Relaxed structures: Y2V2O7

In Y2V2O7, one V atom in 8 was replaced by Sc or Ta. All runs used one cell of 44 atoms, in which the atoms and the lattice relaxed.

Sc substituting for V in Y2V2O7 (Fd-3m), 1 in 8, spin-polarized, relaxed in r2SCAN:
{"group": "P2/m", "cell": {"a": 7.063, "b": 7.127, "c": 10.035, "beta": 90.78}, "sites": [["O", "2m", 0.2472, 0, 0.3269], ["O", "2m", 0.2527, 0, 0.6252], ["O", "2m", 0.2649, 0, 0.9142], ["O", "2n", 0.2507, 0.5, 0.8744], ["O", "2n", 0.254, 0.5, 0.5814], ["O", "2n", 0.2587, 0.5, 0.174], ["O", "4o", 0.0414, 0.2196, 0.1324], ["O", "4o", 0.0459, 0.2971, 0.3784], ["O", "4o", 0.444, 0.2034, 0.1233], ["O", "4o", 0.4486, 0.2968, 0.3758], ["Sc", "1a", 0, 0, 0], ["V", "1d", 0.5, 0, 0], ["V", "1f", 0, 0.5, 0.5], ["V", "1h", 0.5, 0.5, 0.5], ["V", "4o", 0.2462, 0.2515, 0.2487], ["Y", "1b", 0, 0.5, 0], ["Y", "1c", 0, 0, 0.5], ["Y", "1e", 0.5, 0.5, 0], ["Y", "1g", 0.5, 0, 0.5], ["Y", "4o", 0.2534, 0.2523, 0.7477]]}

Sc substituting for V in Y2V2O7 (Fd-3m), 1 in 8, spin-polarized, relaxed in PBEsol:
{"group": "P2/m", "cell": {"a": 7.077, "b": 7.053, "c": 10.005, "beta": 90.17}, "sites": [["O", "2m", 0.2464, 0, 0.3247], ["O", "2m", 0.2515, 0, 0.6216], ["O", "2m", 0.2624, 0, 0.9035], ["O", "2n", 0.2491, 0.5, 0.5752], ["O", "2n", 0.2554, 0.5, 0.8747], ["O", "2n", 0.261, 0.5, 0.18], ["O", "4o", 0.0407, 0.2235, 0.1314], ["O", "4o", 0.0454, 0.2955, 0.377], ["O", "4o", 0.4294, 0.197, 0.1181], ["O", "4o", 0.4466, 0.2993, 0.376], ["Sc", "1a", 0, 0, 0], ["V", "1d", 0.5, 0, 0], ["V", "1f", 0, 0.5, 0.5], ["V", "1h", 0.5, 0.5, 0.5], ["V", "4o", 0.2552, 0.2512, 0.2496], ["Y", "1b", 0, 0.5, 0], ["Y", "1c", 0, 0, 0.5], ["Y", "1e", 0.5, 0.5, 0], ["Y", "1g", 0.5, 0, 0.5], ["Y", "4o", 0.2326, 0.2499, 0.7483]]}

Ta substituting for V in Y2V2O7 (Fd-3m), 1 in 8, spin-polarized, relaxed in r2SCAN:
44
Lattice="5.0459 0.0412 5.0472 5.0047 -0.0013 -5.0059 0.0399 10.0499 0.0425" pbc="T T T"
O 5.025 5.032 -4.968
Ta 6.265 1.268 -3.735
Y 6.285 6.293 -3.713
O 5.04 10.033 -2.884
O 7.546 4.6 -2.462
O 4.581 7.53 -2.465
O 7.545 7.554 -2.459
O 5.468 2.53 -2.436
O 5.036 5.03 -1.997
Y 3.763 1.269 -1.232
V 8.788 1.288 -1.211
V 6.316 3.849 -1.161
V 3.782 6.293 -1.211
Y 8.808 6.313 -1.19
Y 6.295 8.773 -1.173
O 7.51 2.556 -0.416
O 2.529 7.557 -0.424
O 2.057 0.007 -0.027
O 5.031 0.031 0.027
O 8.027 0.06 0.012
O 2.984 5.057 0.044
O 10.018 2.128 0.063
O 5.022 3.018 0.075
O 7.128 5.07 0.058
O 5.05 7.117 0.052
O 10.07 8.026 0.082
O 2.525 2.554 0.463
O 7.552 7.583 0.499
Y 6.286 1.289 1.292
V 3.826 3.852 1.292
Y 8.779 3.857 1.331
V 6.305 6.314 1.313
Y 3.832 8.771 1.296
V 8.784 8.776 1.334
O 5.058 5.045 2.127
O 2.553 0.45 2.52
O 4.544 2.518 2.572
O 7.54 2.548 2.557
O 7.561 5.511 2.574
O 5.483 7.558 2.569
O 7.589 9.61 2.551
O 5.101 10.073 3.042
Y 6.316 3.855 3.799
V 6.295 8.779 3.787

Ta substituting for V in Y2V2O7 (Fd-3m), 1 in 8, spin-polarized, relaxed in PBEsol:
44
Lattice="5.0261 0.0697 5.0266 4.974 -0.0003 -4.9745 0.0694 10.0023 0.0699" pbc="T T T"
O 5.013 5.031 -4.925
Ta 6.233 1.27 -3.705
Y 6.268 6.271 -3.67
Y 3.792 3.814 -3.621
O 5.021 10.002 -2.822
O 7.501 0.41 -2.44
O 5.421 2.54 -2.423
O 7.517 4.527 -2.421
O 2.53 5.479 -2.434
O 4.598 7.523 -2.431
O 7.522 7.511 -2.416
O 5.03 5.02 -2
Y 3.746 1.27 -1.218
V 8.746 1.305 -1.192
Y 1.336 3.81 -1.175
V 3.781 6.271 -1.183
Y 8.781 6.306 -1.157
Y 6.226 8.733 -1.191
V 6.298 3.861 -1.104
O 7.461 2.511 -0.506
O 2.532 7.523 -0.366
O 8.053 0.098 0.092
O 9.991 2.2 0.057
O 5.033 3.01 0.07
O 2.964 5.02 0.065
O 7.101 5.051 0.091
O 5.032 7.064 0.068
O 10.044 8.085 0.107
O 2.141 10.003 0.057
O 5.083 10.034 0.12
O 2.54 2.54 0.457
O 7.534 7.56 0.523
Y 6.259 1.305 1.296
V 3.857 3.862 1.334
V 6.294 6.306 1.33
Y 3.769 8.729 1.255
V 8.73 8.75 1.327
O 5.053 5.053 2.138
O 4.465 2.512 2.499
O 7.505 2.579 2.54
O 5.486 7.561 2.57
O 7.554 9.602 2.591
O 5.057 0.099 3.097
V 6.289 8.751 3.765
